GeAsSbSe4 (R3m)

GeAsSbSe4 was built from GeBiSbSe4 (R3m; itself made from GeSb2Te4 by substitution) by replacing Bi by As.

Method
Structure relaxed by PBE+D3(BJ) in the program VASP.

Computing times, on virtual CPUs of a shared server
Method | k-points | One run
PBE+D3(BJ) (VASP) | 12×12×12 | 2.4 min on 4 CPUs
One run is the wall time to compute the 7-atom cell from scratch, at fixed geometry with those k-points, plus any analysis of its bands, orbitals and charges, which differs between methods.

The density of states is a broadened average over interpolated bands, and can be 20% or more from the value at the Fermi level itself. The orbitals' densities at the program's own Fermi level add up to more than the PBE+D3(BJ) density of states. Two such values in three are over 10% too low, and some by half.

Structure
Trigonal, R3m (No. 160, hexagonal axes), with a = 3.900 Å, c = 36.123 Å
Ge 3a (0, 0, 0.9979)
Se 3a (0, 0, 0.5712), 3a (0, 0, 0.4337), 3a (0, 0, 0.7032), 3a (0, 0, 0.2846)
Sb 3a (0, 0, 0.1456)
As 3a (0, 0, 0.8638)

Properties
Formation energy (eV/atom): PBE+D3(BJ) gives −0.062
Volume per atom (Å³): PBE+D3(BJ) gives 22.66
Density of states at E_F (states/eV per atom): PBE+D3(BJ) gives 0.23

It has no band gap in PBE+D3(BJ).